Crystal record: AuBiPI (R3m)

AuBiPI was derived from AgBiPI (R3m; itself made from AgBiSe2 by substitution) by replacing Ag by Au.

Method
VASP relaxed the cell in PBEsol, with PBE PAW potentials (P, I, Au, Bi_d), a 500 eV cutoff, Gaussian smearing of 0.1 eV. A copy was also relaxed with the machine-learned potential PET-OMat-S.

Computing times, on virtual CPUs of a shared server
Method | k-points | Work | Runs | Total CPU time
PBEsol (VASP) | 8×8×8 or 10×10×10 | 5 cells of 4 atoms, relaxed, some with phonons | 121 | 7.7 h
HSE06 (VASP) | 6×6×6 | 2 cells of 4 atoms, fixed geometry | 2 | 1.8 h
PET-OMat-S | n/a | 5 cells of 4 atoms, relaxed, some with phonons and elastic constants | 199 | 0.8 min
This crystal was computed as one of a series. A total includes any relaxation, mostly from another method's geometry, and further runs for band edges, spin states, other properties or references, whose cells and meshes can differ.

An atom moved by 1.1 Å as the cell relaxed, so its bonds may not be those that it was built with. The formation energy's elemental references include the I2 molecule and orthorhombic P. The density of states is a broadened average over interpolated bands, and can be 20% or more from the value at the Fermi level itself.

Properties
Property | Method and value
Formation energy (eV/atom) | PBEsol gives −0.101, PET-OMat-S gives −0.064
Volume per atom (Å³) | PBEsol gives 27.76, PET-OMat-S gives 31.67
Bulk modulus (GPa) | PET-OMat-S gives 20
Density of states at E_F (states/eV per atom) | PBEsol gives 0.14
Highest phonon at Γ (cm⁻¹) | PET-OMat-S gives 212

It has no band gap in PBEsol.

Stability
At 0 K, local-orbital LDA in the program SIESTA finds no imaginary vibration at the zone centre, though PET-OMat-S finds a vibration that is very soft or unstable.

Structure
Trigonal, R3m (No. 160, hexagonal axes), with a = 4.202 Å, c = 21.780 Å
P 3a (0, 0, 0.2822)
Au 3a (0, 0, 0.9359)
I 3a (0, 0, 0.7573)
Bi 3a (0, 0, 0.5247)